Magnetic moments of YFeTeO6 (P-31c)

The starting structure is that of YCrTeO6 (P-31c), with Cr replaced by Fe.

VASP relaxed the atoms and the lattice in PBE+U, with PBE PAW potentials (O, Fe_pv, Y_sv, Te), a 520 eV cutoff, Gaussian smearing of 0.05 eV, U = 5.3 eV on Fe d and 5×5×2 k-points along the computed cell's own vectors. r2SCAN was run once at that geometry, with no U, from the same starting spins. The spins are collinear and spin–orbit coupling is left out, so no moment has an orbital part. An atom's moment is the part within a sphere round it, so the atoms' moments needn't add up to the cell's. In a test, such moments on V to Ni lay typically 0.2 to 0.4 μB from measured ordered moments. In a test, a search of spin orders like the one below ended with antiparallel spins for three in four known antiferromagnets, and with parallel ones for seven in eight ferromagnets.

Computing times, on virtual CPUs of a shared Intel Xeon server
Method | k-points | Work | Runs | Total CPU time
PBE+U (VASP) | 5×5×2 | 1 cell of 18 atoms, relaxed | 6 | 27 min
r2SCAN (VASP) | 5×5×2 | 1 cell of 18 atoms, fixed geometry | 1 | 16 min
A total includes any relaxation, mostly from another method's geometry, and further runs for band edges, spin states, other properties or references, whose cells and meshes can differ.

The PBE+U formation energy is against the pure elements, each relaxed by the same method but with no U on Fe. It includes the fitted corrections of Wang et al. (2021) that the Materials Project uses: −0.687 eV for each O and −2.256 eV for each Fe. In a test on known compounds, such values lay typically 0.05 eV per atom from measured enthalpies, and over 0.18 in one case of ten. It doesn't show whether the crystal is stable against other compounds.

The crystal is trigonal, P-31c (No. 163), with a = 5.209 Å, c = 9.794 Å. These and the sites are of the conventional cell, and the computed one has 18 atoms.

Element | Site | Position | Spin moment in PBE+U (μB) | Spin moment in r2SCAN (μB)
O | 12i | 0.3661, 0.0129, 0.3611 | 0.09 | 0.11
Fe | 2c | 1/3, 2/3, 1/4 | 4.30 | 4.15
Y | 2b | 0, 0, 0 | 0.03 | 0.03
Te | 2d | 2/3, 1/3, 1/4 | 0.01 | 0.00

Net spin moment of the 18-atom cell: PBE+U gives 10.00 μB, r2SCAN gives 9.99 μB
Formation energy: PBE+U gives −2.350 eV/atom
Volume: PBE+U gives 12.79 Å³ per atom

In PBE+U the state given has parallel spins, and a gap at the computed k-points. Its spins started with sizes of 5 μB on Fe. The crystal was first relaxed from a start with parallel spins, and one other pattern of signs was then tried at that geometry. The first state is the one given. The other had antiparallel spins that cancel, and lay within 1 meV per atom of Fe of it, above or below. So small a difference leaves the true order open. The relaxation kept the symmetry of the atoms and their starting spins. Any distortions of under 0.02 Å were then averaged out.